Ti2Co2Al (P4/mbm)

The starting structure is a calculated one from the Alexandria database (agm002956650).

How was it computed?
We optimised the atoms and lattice with plane-wave r2SCAN in VASP, keeping the symmetry. We then ran LDA (VASP) on the result. For comparison we relaxed it with PBEsol (GPAW) and the machine-learned potential MACE-MPA-0.

Computing times, on virtual CPUs of a shared Intel Xeon server
Method | k-points | One run
r2SCAN (VASP) | 5×5×11 | not given
r2SCAN (GPAW) | 5×5×11 | 7.9 min on 8 CPUs
PBEsol (GPAW) | 5×5×11 | 78 s on 6 CPUs
LDA (VASP) | 5×5×11 | not given
MACE-MPA-0 | n/a | under 1 s on 1 CPU
One run is the wall time to compute the 10-atom cell from scratch, at fixed geometry with those k-points, plus any analysis of its bands, orbitals and charges, which differs between methods.

The properties listed below are for a state with no moment on Co. The density of states is a broadened average over interpolated bands, and can be 20% or more from the value at the Fermi level itself.

Where are the atoms?
data_Ti2Co2Al
_symmetry_space_group_name_H-M 'P4/mbm'
_symmetry_Int_Tables_number 127
_cell_length_a 6.798
_cell_length_b 6.798
_cell_length_c 2.918
_cell_angle_alpha 90
_cell_angle_beta 90
_cell_angle_gamma 90
loop_
_atom_site_label
_atom_site_fract_x
_atom_site_fract_y
_atom_site_fract_z
Al1 0 0 0.5
Ti1 0.3339 0.1661 0
Co1 0.1329 0.3671 0.5

What does the calculation predict?
Method | Formation energy (eV/atom) | Volume per atom (Å³) | Bulk modulus (GPa) | Density of states at E_F (states/eV per atom)
r2SCAN | −0.368 | 13.48 | n/a | 0.77
PBEsol | −0.447 | 13.32 | n/a | 0.83
MACE-MPA-0 | −0.442 | 13.62 | 149 | n/a
LDA | n/a | n/a | n/a | 0.84

It has no band gap in r2SCAN, and the states at the Fermi level are mainly Co d and Ti d. The force field EAM disagrees on the volume per atom, giving 15.47 Å³.

What is known of its stability?
At 0 K, MACE-MPA-0 finds it unstable, with imaginary vibration in a supercell of 20 atoms (down to 31i cm⁻¹).